Relaxed structures: Ga4AlP5

The amount of Ge in Ga4AlP5 was varied, by putting it in place of one P atom (site 2 of 3) in cells of 20 and 10 atoms. In each cell the atoms and the lattice relaxed.

Ga4AlP5 (I-4m2), relaxed in PBE (CP2K):
{"group": "I-4m2", "cell": {"a": 3.9, "c": 27.567}, "sites": [["Al", "2b", 0, 0, 0.5], ["Ga", "4e", 0, 0, 0.1004], ["Ga", "4e", 0, 0, 0.2999], ["P", "2d", 0, 0.5, 0.75], ["P", "4f", 0, 0.5, 0.1502], ["P", "4f", 0, 0.5, 0.5498]]}

Ge substituting for P (site 2 of 3) in Ga4AlP5 (I-4m2), 10% Ge, relaxed in PBEsol (VASP):
20
Lattice="3.8334 3.8343 0 3.8335 -3.8343 0 -1.9167 -1.9171 -13.9162" pbc="T T T"
Al 3.832 -3.789 -13.836
Al 3.835 -0.046 -13.836
P 1.917 0 -12.452
P 1.917 -3.834 -12.448
Ga 1.895 -1.915 -11.076
Ga 1.938 1.915 -11.076
P 0 -1.917 -9.692
P 3.833 -1.917 -9.729
Ga 3.827 -3.825 -8.347
Ga 3.84 -0.009 -8.347
P 1.917 -3.834 -6.966
P 1.917 0 -6.996
Ga 1.914 -1.901 -5.617
Ga 1.92 1.901 -5.617
P 3.833 -1.917 -4.246
P 3.833 1.917 -4.242
Ga 3.825 -3.833 -2.869
Ga 3.842 -0.001 -2.869
Ge 1.917 0 -1.394
P 5.75 0 -1.423

Ge substituting for P (site 2 of 3) in Ga4AlP5 (I-4m2), 10% Ge, relaxed in PBE (CP2K):
20
Lattice="3.8848 3.8901 0 3.8881 -3.8934 0 -1.9424 -1.9451 -14.092" pbc="T T T"
Al 3.887 -3.844 -14.009
Al 3.888 -0.051 -14.009
P 1.945 -3.893 -12.623
P 1.943 -0.001 -12.63
Ga 1.911 -1.941 -11.231
Ga 1.975 1.939 -11.231
P 3.887 -1.948 -9.867
P 0.001 -1.946 -9.811
Ga 3.873 -3.873 -8.451
Ga 3.901 -0.022 -8.451
P 1.943 -0.001 -7.086
P 5.83 -0.002 -7.041
Ga 1.933 -1.92 -5.678
Ga 1.953 1.919 -5.678
P 3.887 -1.948 -4.302
P 3.886 1.944 -4.281
Ga 3.871 -3.883 -2.906
Ga 3.903 -0.012 -2.906
Ge 1.943 -0.001 -1.4
P 5.83 -0.002 -1.42

Ge substituting for P (site 2 of 3) in Ga4AlP5 (I-4m2), 20% Ge, relaxed in PBEsol (VASP):
10
Lattice="0 -3.7914 0 -3.8507 0 0 1.9254 -1.8957 -14.2106" pbc="T T T"
Al 0 -3.791 -14.007
P -1.925 -3.791 -12.636
Ga -1.925 -1.896 -11.239
P 0 -1.896 -9.888
Ga 0 -3.791 -8.507
P -1.925 -3.791 -7.156
Ga -1.925 -1.896 -5.774
P 0 -1.896 -4.415
Ga 0 -3.791 -3.026
Ge -1.925 -3.791 -1.512
